Relaxed structures: BaZrO3

In BaZrO3, one Zr atom in 8 was replaced by Sc, Ta or Bi. All runs used one cell of 40 atoms, in which the atoms and the lattice relaxed.

Sc substituting for Zr in BaZrO3 (Imma), 1 in 8, spin-polarized, relaxed in PBEsol:
{"group": "C2/m", "cell": {"a": 11.827, "b": 11.811, "c": 10.229, "beta": 125.32}, "sites": [["Ba", "4i", 0.1232, 0, 0.2533], ["Ba", "4i", 0.1302, 0.5, 0.2531], ["Ba", "8j", 0.1232, 0.2465, 0.7468], ["O", "4i", 0.1367, 0, 0.7521], ["O", "4i", 0.1385, 0.5, 0.7493], ["O", "8j", 0.1181, 0.3751, 0.4865], ["O", "8j", 0.1186, 0.1253, 0.9873], ["O", "8j", 0.1186, 0.375, 0.9876], ["O", "8j", 0.1206, 0.1257, 0.4897], ["O", "8j", 0.1369, 0.2493, 0.2496], ["Sc", "2c", 0, 0, 0.5], ["Zr", "2d", 0, 0.5, 0.5], ["Zr", "4f", 0.25, 0.25, 0.5], ["Zr", "4g", 0, 0.25, 0], ["Zr", "4i", 0.25, 0, 0.0002]]}

Ta substituting for Zr in BaZrO3 (Imma), 1 in 8, spin-polarized, relaxed in PBEsol (doubtful: the cell's symmetry or starting geometry may have kept it from a lower structure):
{"group": "I4/mmm", "cell": {"a": 8.331, "c": 16.683}, "sites": [["Ba", "16m", 0.2493, 0.2493, 0.1253], ["O", "4e", 0, 0, 0.126], ["O", "4e", 0, 0, 0.3798], ["O", "8g", 0, 0.5, 0.1246], ["O", "8i", 0, 0.2506, 0], ["O", "8j", 0, 0.2422, 0.5], ["O", "16n", 0, 0.2496, 0.2517], ["Ta", "2b", 0, 0, 0.5], ["Zr", "2a", 0, 0, 0], ["Zr", "4c", 0, 0.5, 0], ["Zr", "4d", 0, 0.5, 0.25], ["Zr", "4e", 0, 0, 0.2509]]}

Ta substituting for Zr in BaZrO3 (Imma), 1 in 8, spin-polarized, relaxed in r2SCAN (doubtful):
{"group": "I4/mmm", "cell": {"a": 8.379, "c": 16.78}, "sites": [["Ba", "16m", 0.2495, 0.2495, 0.1253], ["O", "4e", 0, 0, 0.1259], ["O", "4e", 0, 0, 0.38], ["O", "8g", 0, 0.5, 0.1246], ["O", "8i", 0, 0.2507, 0], ["O", "8j", 0, 0.2417, 0.5], ["O", "16n", 0, 0.2496, 0.2516], ["Ta", "2b", 0, 0, 0.5], ["Zr", "2a", 0, 0, 0], ["Zr", "4c", 0, 0.5, 0], ["Zr", "4d", 0, 0.5, 0.25], ["Zr", "4e", 0, 0, 0.2508]]}

Bi substituting for Zr in BaZrO3 (Imma), 1 in 8, spin-polarized, relaxed in PBEsol:
{"group": "C2/m", "cell": {"a": 11.906, "b": 11.861, "c": 10.276, "beta": 125.37}, "sites": [["Ba", "4i", 0.1211, 0, 0.2467], ["Ba", "4i", 0.1287, 0.5, 0.2494], ["Ba", "8j", 0.1266, 0.2482, 0.7521], ["Bi", "2d", 0, 0.5, 0.5], ["O", "4i", 0.1042, 0.5, 0.761], ["O", "4i", 0.1065, 0, 0.7488], ["O", "8j", 0.1039, 0.2527, 0.2492], ["O", "8j", 0.1329, 0.1248, 0.0163], ["O", "8j", 0.1337, 0.1247, 0.518], ["O", "8j", 0.1378, 0.3745, 0.0251], ["O", "8j", 0.1441, 0.3708, 0.5294], ["Zr", "2c", 0, 0, 0.5], ["Zr", "4f", 0.25, 0.25, 0.5], ["Zr", "4g", 0, 0.2508, 0], ["Zr", "4i", 0.249, 0, 0.9974]]}

Bi substituting for Zr in BaZrO3 (Imma), 1 in 8, spin-polarized, relaxed in r2SCAN (doubtful):
{"group": "C2/m", "cell": {"a": 11.966, "b": 11.943, "c": 10.344, "beta": 125.32}, "sites": [["Ba", "4i", 0.1221, 0, 0.2476], ["Ba", "4i", 0.127, 0.5, 0.2492], ["Ba", "8j", 0.126, 0.2486, 0.7517], ["Bi", "2d", 0, 0.5, 0.5], ["O", "4i", 0.1115, 0, 0.7487], ["O", "4i", 0.1116, 0.5, 0.7605], ["O", "8j", 0.1099, 0.2519, 0.2492], ["O", "8j", 0.1301, 0.1249, 0.0106], ["O", "8j", 0.131, 0.1247, 0.5126], ["O", "8j", 0.1344, 0.3746, 0.0186], ["O", "8j", 0.1395, 0.371, 0.5206], ["Zr", "2c", 0, 0, 0.5], ["Zr", "4f", 0.25, 0.25, 0.5], ["Zr", "4g", 0, 0.2506, 0], ["Zr", "4i", 0.2486, 0, 0.9968]]}

Bi substituting for Zr in BaZrO3 (Imma), 1 in 8, spin-polarized, relaxed in HISS (doubtful):
{"group": "C2/m", "cell": {"a": 11.886, "b": 11.87, "c": 10.285, "beta": 125.29}, "sites": [["Ba", "4i", 0.1225, 0, 0.2481], ["Ba", "4i", 0.1264, 0.5, 0.2491], ["Ba", "8j", 0.1259, 0.2488, 0.7515], ["Bi", "2d", 0, 0.5, 0.5], ["O", "4i", 0.1134, 0, 0.7486], ["O", "4i", 0.1145, 0.5, 0.7599], ["O", "8j", 0.1123, 0.2514, 0.2493], ["O", "8j", 0.1291, 0.1249, 0.0086], ["O", "8j", 0.1301, 0.1247, 0.5107], ["O", "8j", 0.133, 0.3747, 0.016], ["O", "8j", 0.1369, 0.3714, 0.5164], ["Zr", "2c", 0, 0, 0.5], ["Zr", "4f", 0.25, 0.25, 0.5], ["Zr", "4g", 0, 0.2504, 0], ["Zr", "4i", 0.2487, 0, 0.997]]}

Bi substituting for Zr in BaZrO3 (Imma), 1 in 8, spin-polarized, relaxed in HSE06 (doubtful):
{"group": "C2/m", "cell": {"a": 11.924, "b": 11.905, "c": 10.314, "beta": 125.3}, "sites": [["Ba", "4i", 0.1218, 0, 0.2476], ["Ba", "4i", 0.127, 0.5, 0.249], ["Ba", "8j", 0.1261, 0.2484, 0.7518], ["Bi", "2d", 0, 0.5, 0.5], ["O", "4i", 0.1115, 0, 0.7486], ["O", "4i", 0.1118, 0.5, 0.7606], ["O", "8j", 0.11, 0.2517, 0.2492], ["O", "8j", 0.1301, 0.1249, 0.0105], ["O", "8j", 0.1311, 0.1247, 0.5126], ["O", "8j", 0.1343, 0.3746, 0.0187], ["O", "8j", 0.1389, 0.3711, 0.5198], ["Zr", "2c", 0, 0, 0.5], ["Zr", "4f", 0.25, 0.25, 0.5], ["Zr", "4g", 0, 0.2505, 0], ["Zr", "4i", 0.2488, 0, 0.9971]]}
